Relaxed structures: NbMoTe4

One point defect at a time was put into NbMoTe4: Te vacancy (next to 3 Nb); Nb vacancy; H interstitial. The perfect cell has 24 atoms. Its lattice was held, and the atoms relaxed.

A neutral Te vacancy (next to 3 Nb) in NbMoTe4 (P-6m2), 24-atom cell, relaxed in rVV10:
{"group": "P3m1", "cell": {"a": 7.381, "c": 13.816}, "sites": [["Mo", "1b", "1/3", "2/3", 0.0004], ["Mo", "3d", 0.3338, 0.1669, 0.0011], ["Nb", "1b", "1/3", "2/3", 0.5023], ["Nb", "3d", 0.3871, 0.1936, 0.5033], ["Te", "1a", 0, 0, 0.5918], ["Te", "1c", "2/3", "1/3", 0.1305], ["Te", "1c", "2/3", "1/3", 0.8724], ["Te", "3d", 0.0031, 0.5015, 0.6442], ["Te", "3d", 0.0045, 0.5023, 0.3618], ["Te", "3d", 0.1656, 0.3311, 0.8718], ["Te", "3d", 0.1661, 0.3322, 0.1302]]}

A neutral Nb vacancy in NbMoTe4 (P-6m2), 24-atom cell, relaxed in rVV10:
{"group": "P-6m2", "cell": {"a": 7.381, "c": 13.816}, "sites": [["Mo", "1a", 0, 0, 0], ["Mo", "3j", 0.5, 0, 0], ["Nb", "3k", 0.0156, 0.5078, 0.5], ["Te", "2h", "1/3", "2/3", 0.1292], ["Te", "2i", "2/3", "1/3", 0.3709], ["Te", "6n", 0.1664, 0.3328, 0.3649], ["Te", "6n", 0.3337, 0.1669, 0.1292]]}

A neutral H interstitial in NbMoTe4 (P-6m2), 24-atom cell, relaxed in rVV10:
{"group": "P-6m2", "cell": {"a": 7.381, "c": 13.816}, "sites": [["H", "1d", "1/3", "2/3", 0.5], ["Mo", "1a", 0, 0, 0], ["Mo", "3j", 0.0001, 0.5, 0], ["Nb", "1b", 0, 0, 0.5], ["Nb", "3k", 0.0203, 0.5102, 0.5], ["Te", "2h", "1/3", "2/3", 0.129], ["Te", "2i", "2/3", "1/3", 0.3718], ["Te", "6n", 0.1642, 0.3285, 0.3619], ["Te", "6n", 0.3338, 0.1669, 0.129]]}
